Sr2MnAlO5 (Ima2)

The starting structure is that of Ba2InGaO5 (Ima2), with Ga replaced by Mn, In replaced by Al, and Ba replaced by Sr.

Method
VASP relaxed the atoms and the lattice in PBE+U, with PBE PAW potentials (O, Al, Mn_pv, Sr_sv), a 520 eV cutoff, Gaussian smearing of 0.05 eV, U = 3.9 eV on Mn d and 4×4×4 k-points along the computed cell's own vectors. r2SCAN was run once at that geometry, with no U, from the same starting spins. The spins are collinear and spin–orbit coupling is left out, so no moment has an orbital part. An atom's moment is the part within a sphere round it, so the atoms' moments needn't add up to the cell's. In a test, such moments on V to Ni lay typically 0.2 to 0.4 μB from measured ordered moments. In a test, a search of spin orders like the one below ended with antiparallel spins for three in four known antiferromagnets, and with parallel ones for seven in eight ferromagnets.

Computing times, on virtual CPUs of a shared server
Method | k-points | Work | Runs | Total CPU time
PBE+U (VASP) | 4×4×4 | 1 cell of 18 atoms, relaxed | 3 | 38 min
r2SCAN (VASP) | 4×4×4 | 1 cell of 18 atoms, fixed geometry | 1 | 28 min
A total includes any relaxation, mostly from another method's geometry, and further runs for band edges, spin states, other properties or references, whose cells and meshes can differ.

The atoms moved far, or the cell changed much in shape, as it relaxed. So its bonds may not be those of the starting structure. The PBE+U formation energy is against the pure elements, each relaxed by the same method but with no U on Mn. It includes the fitted corrections of Wang et al. (2021) that the Materials Project uses: −0.687 eV for each O and −1.668 eV for each Mn. In a test on known compounds, such values lay typically 0.05 eV per atom from measured enthalpies, and over 0.18 in one case of ten. It doesn't show whether the crystal is stable against other compounds.

Structure
The crystal is orthorhombic (Ima2). Its 18-atom cell in extended XYZ format, in Å:
18
Lattice="0 0 5.4315 0 5.4239 0 -8.04 2.712 2.7157" pbc="T T T"
O -8.018 6.774 6.63
O -0.022 1.362 3.915
O -0.022 1.35 1.199
O -8.018 6.785 3.915
O -2.162 2.778 2.504
O -5.878 5.358 5.22
O -5.878 2.778 2.504
O -2.162 5.358 5.22
O -4.02 5.985 1.909
O -4.02 2.151 4.625
Al 0 2.712 2.55
Al 0 0 5.266
Mn -4.02 2.392 2.737
Mn -4.02 5.744 5.452
Sr -1.724 2.74 5.266
Sr -6.316 5.396 2.55
Sr -6.316 2.74 5.266
Sr -1.724 5.396 2.55

Spin moments in μB, in the same order of atoms:
PBE+U: 0.00 0.00 0.00 0.00 −0.01 −0.01 −0.01 −0.01 −0.01 −0.01 0.00 0.00 3.85 3.85 0.00 0.00 0.00 0.00
r2SCAN: 0.00 0.00 0.00 0.00 0.04 0.04 0.04 0.04 0.04 0.04 0.00 0.00 3.66 3.66 0.00 0.00 0.00 0.00

Results
Property | Method and value
Net spin moment of the 18-atom cell | PBE+U gives 8.00 μB, r2SCAN gives 7.99 μB
Formation energy | PBE+U gives −2.898 eV/atom
Volume | PBE+U gives 13.16 Å³ per atom

In PBE+U the state given has parallel spins, and a gap at the computed k-points. Its spins started with sizes of 5 μB on Mn. The crystal was first relaxed from a start with parallel spins, and one other pattern of signs was then tried at that geometry. The first state is the one given. The other had antiparallel spins that cancel, and lay 37 meV per atom of Mn above it. An order that wasn't tried may lie lower. The relaxation kept the symmetry of the atoms and their starting spins. Any distortions of under 0.02 Å were then averaged out.